Relaxed structures: TiNbRu2Al4

Superlattices of TiNbRu2Al4 and TiNbCu2Al4 were built with (001) interfaces. Each has n planes of Ru and then n of Cu, and n was varied. Each stands free: its atoms and lattice relaxed, so the two kinds of layer share one in-plane lattice. The two pure crystals are given unstrained, in the same structure.

TiNbRu2Al4 (P-4m2), unstable to distortion according to a learned potential, relaxed in PBE (Quantum ESPRESSO):
{"group": "P-4m2", "cell": {"a": 4.043, "c": 7.357}, "sites": [["Al", "1b", 0.5, 0.5, 0], ["Al", "1d", 0, 0, 0.5], ["Al", "2g", 0, 0.5, 0.7459], ["Nb", "1a", 0, 0, 0], ["Ru", "2g", 0, 0.5, 0.2595], ["Ti", "1c", 0.5, 0.5, 0.5]]}
